Relaxed structures: InGa6As4Sb3

One point defect at a time was put into InGa6As4Sb3: Sb-on-Ga antisite (site 2 of 6); As vacancy (site 1 of 4). The perfect cell has 28 atoms. Its lattice was held, and the atoms relaxed.

A neutral Sb-on-Ga antisite (site 2 of 6) in InGa6As4Sb3 (P1), 28-atom cell, spin-polarized, relaxed in r2SCAN:
28
Lattice="6.9623 2.0955 0.0165 -0.0012 8.3862 0.0032 -1.2383 4.198 12.4805" pbc="T T T"
As 4.451 2.341 0.452
As 4.492 6.182 0.601
Ga 3.919 4.21 1.945
Sb 3.946 8.465 1.981
Sb 1.27 4.166 2.103
Sb 1.029 8.339 2.09
Ga 0.525 2.088 3.493
Ga 0.598 6.224 3.559
As 5.116 4.172 4.122
As 5.291 8.311 4.43
Ga 4.593 10.474 5.433
Ga 4.605 6.209 5.504
Sb 1.946 10.479 5.69
Sb 1.985 6.277 5.763
Ga 1.184 8.401 7.046
Ga 1.225 4.169 7.106
As 5.798 6.245 7.648
As 5.764 10.503 7.6
Ga 5.188 8.389 8.805
Ga 5.212 12.561 8.891
Sb 2.601 8.447 9.212
Sb 2.621 12.58 9.314
In 1.782 6.361 10.77
In 1.807 10.481 10.893
As -0.808 6.327 11.052
As -0.812 10.489 11.133
Ga 5.535 6.341 12.265
Ga 5.601 10.481 12.358

A neutral Sb-on-Ga antisite (site 2 of 6) in InGa6As4Sb3 (P1), 28-atom cell, spin-polarized, relaxed in PBEsol:
28
Lattice="6.9449 2.0878 0.0114 -0.0014 8.3558 0.0012 -1.2434 4.1799 12.4574" pbc="T T T"
As 4.451 2.318 0.499
As 4.49 6.109 0.587
Sb 3.953 8.402 1.946
Ga 3.898 4.189 1.978
Sb 1.262 4.156 2.08
Sb 1.052 8.335 2.086
Ga 0.526 2.104 3.496
Ga 0.604 6.214 3.53
As 5.104 4.169 4.125
As 5.258 8.314 4.369
Ga 4.566 10.458 5.419
Ga 4.575 6.209 5.469
Sb 1.964 6.256 5.746
Sb 1.934 10.444 5.689
Ga 1.171 8.367 7.04
Ga 1.214 4.16 7.1
As 5.768 6.236 7.61
As 5.737 10.46 7.577
Ga 5.164 8.358 8.782
Ga 5.188 12.523 8.852
Sb 2.584 8.394 9.209
Sb 2.609 12.524 9.301
In 1.781 6.314 10.785
In 1.79 10.43 10.874
As -0.808 6.288 11.025
As -0.821 10.443 11.1
Ga 5.529 6.306 12.238
Ga 5.582 10.429 12.306

A neutral As vacancy (site 1 of 4) in InGa6As4Sb3 (P1), 28-atom cell, relaxed in r2SCAN:
27
Lattice="6.9623 2.0955 0.0165 -0.0012 8.3862 0.0032 -1.2383 4.198 12.4805" pbc="T T T"
As 4.407 2.124 0.717
As 4.511 6.252 0.664
Ga 3.578 8.332 1.531
Ga 3.824 4.248 2.045
Sb 1.136 4.417 2.307
Sb 1.048 8.199 2.289
Ga 0.62 2.123 3.465
As 5.206 4.196 4.105
Ga -0.313 6.288 4.076
Ga 4.822 6.43 5.173
Ga 4.863 10.357 5.217
Sb 1.994 6.319 5.601
Sb 2.131 10.424 5.658
Ga 1.341 4.189 7.025
Ga 1.293 8.362 7.083
As 5.848 6.298 7.51
As 5.842 10.48 7.549
Ga 5.294 8.381 8.835
Ga 5.26 12.591 8.796
Sb 2.662 4.2 9.28
Sb 2.679 8.383 9.296
In 1.824 6.291 10.909
In 1.838 10.482 10.903
As -0.799 10.497 11.104
As -0.799 6.289 11.158
Ga 5.569 6.272 12.422
Ga 5.665 10.514 12.44

A neutral As vacancy (site 1 of 4) in InGa6As4Sb3 (P1), 28-atom cell, relaxed in PBEsol:
27
Lattice="6.9449 2.0878 0.0114 -0.0014 8.3558 0.0012 -1.2434 4.1799 12.4574" pbc="T T T"
As 4.409 2.115 0.733
As 4.51 6.22 0.654
Ga 3.593 8.291 1.569
Ga 3.816 4.234 2.042
Sb 1.13 4.449 2.327
Sb 1.05 8.133 2.308
Ga 0.625 2.12 3.441
As 5.198 4.184 4.097
Ga 6.532 8.375 4.105
Ga 4.795 6.428 5.125
Ga 4.848 10.313 5.188
Sb 1.968 6.286 5.535
Sb 2.13 10.375 5.636
Ga 1.32 4.172 6.992
Ga 1.286 8.309 7.061
As 5.815 6.276 7.471
As 5.82 10.434 7.52
Ga 5.287 8.344 8.813
Ga 5.248 12.545 8.761
Sb 2.649 4.188 9.244
Sb 2.673 8.344 9.273
In 1.82 6.259 10.912
In 1.823 10.447 10.886
As -0.799 6.264 11.143
As -0.808 10.457 11.078
Ga 5.564 6.246 12.407
Ga 5.66 10.476 12.421
